Relaxed structures: Ca3Au

Films of Ca3Au with (010) faces were cut to different thicknesses. Each has the bulk's composition, and bare surfaces. The in-plane lattice was held at the bulk's, and all atoms relaxed.

Ca3Au (Pnma), relaxed in r2SCAN (VASP):
{"group": "Pnma", "cell": {"a": 7.768, "b": 10.019, "c": 6.803}, "sites": [["Au", "4c", 0.1218, 0.75, 0.4506], ["Ca", "4c", 0.0378, 0.25, 0.146], ["Ca", "8d", 0.1733, 0.0656, 0.6655]]}

Ca3Au (Pnma), relaxed in PBEsol (GPAW):
{"group": "Pnma", "cell": {"a": 7.782, "b": 9.746, "c": 6.67}, "sites": [["Au", "4c", 0.1223, 0.75, 0.4503], ["Ca", "4c", 0.0356, 0.25, 0.1398], ["Ca", "8d", 0.1743, 0.0633, 0.6608]]}

The (010) surface of Ca3Au (Pnma), 4.9 Å film, relaxed in r2SCAN (VASP):
8
Lattice="6.8028 0 0 0 7.7677 0 0 0 16.632" pbc="T T F"
Ca 1.181 2.57 6.545
Ca 2.221 6.454 6.545
Au 2.906 0.939 8.316
Ca 4.528 3.539 8.316
Au 0.496 4.822 8.316
Ca 5.676 7.423 8.316
Ca 1.181 2.57 10.087
Ca 2.221 6.454 10.087

The (010) surface of Ca3Au (Pnma), 4.9 Å film, relaxed in PBEsol (GPAW):
8
Lattice="6.6707 0 0 0 7.7824 0 0 0 16.632" pbc="T T F"
Ca 1.134 2.572 6.557
Ca 2.202 6.463 6.557
Au 2.826 0.935 8.316
Ca 4.408 3.557 8.316
Au 0.509 4.827 8.316
Ca 5.598 7.448 8.316
Ca 1.134 2.572 10.075
Ca 2.202 6.463 10.075

The (010) surface of Ca3Au (Pnma), 9.7 Å film, relaxed in r2SCAN (VASP):
16
Lattice="6.8028 0 0 0 7.7677 0 0 0 21.5008" pbc="T T F"
Ca 1.218 2.667 6.598
Ca 2.183 6.551 6.598
Ca 4.502 3.608 8.064
Ca 5.702 7.492 8.064
Au 3.002 1.008 8.447
Au 0.399 4.892 8.447
Ca 1.084 2.513 10.202
Ca 2.318 6.397 10.202
Ca 4.485 1.371 11.299
Ca 5.719 5.255 11.299
Au 6.403 2.875 13.054
Au 3.801 6.759 13.054
Ca 1.101 0.275 13.437
Ca 2.3 4.159 13.437
Ca 4.619 1.217 14.903
Ca 5.585 5.101 14.903

The (010) surface of Ca3Au (Pnma), 14.6 Å film, relaxed in r2SCAN (VASP):
24
Lattice="6.8028 0 0 0 7.7677 0 0 0 26.3697" pbc="T T F"
Ca 1.208 2.64 6.509
Ca 2.193 6.524 6.509
Ca 4.486 3.578 8.069
Ca 5.718 7.462 8.069
Au 2.997 0.975 8.374
Au 0.404 4.858 8.374
Ca 1.081 2.49 10.095
Ca 2.321 6.374 10.095
Ca 4.502 1.322 11.315
Ca 5.703 5.206 11.315
Ca 0.978 0.245 13.185
Au 6.458 2.897 13.185
Ca 2.423 4.129 13.185
Au 3.746 6.781 13.185
Ca 4.502 1.322 15.055
Ca 5.703 5.206 15.055
Ca 1.081 2.49 16.275
Ca 2.321 6.374 16.275
Au 2.997 0.975 17.996
Au 0.404 4.858 17.996
Ca 4.486 3.578 18.301
Ca 5.718 7.462 18.301
Ca 1.208 2.64 19.861
Ca 2.193 6.524 19.861

The (010) surface of Ca3Au (Pnma), 14.6 Å film, relaxed in PBEsol (GPAW):
24
Lattice="6.6707 0 0 0 7.7824 0 0 0 26.3697" pbc="T T F"
Ca 1.164 2.627 6.614
Ca 2.172 6.518 6.614
Ca 4.365 3.593 8.197
Ca 5.641 7.484 8.197
Au 2.915 0.969 8.451
Au 0.421 4.86 8.451
Ca 1.037 2.498 10.171
Ca 2.298 6.389 10.171
Ca 4.39 1.338 11.344
Ca 5.616 5.229 11.344
Ca 0.925 0.242 13.185
Au 6.327 2.91 13.185
Ca 2.411 4.133 13.185
Au 3.679 6.801 13.185
Ca 4.39 1.338 15.026
Ca 5.616 5.229 15.026
Ca 1.037 2.498 16.198
Ca 2.298 6.389 16.198
Au 2.915 0.969 17.919
Au 0.421 4.86 17.919
Ca 4.365 3.593 18.172
Ca 5.641 7.484 18.172
Ca 1.164 2.627 19.756
Ca 2.172 6.518 19.756
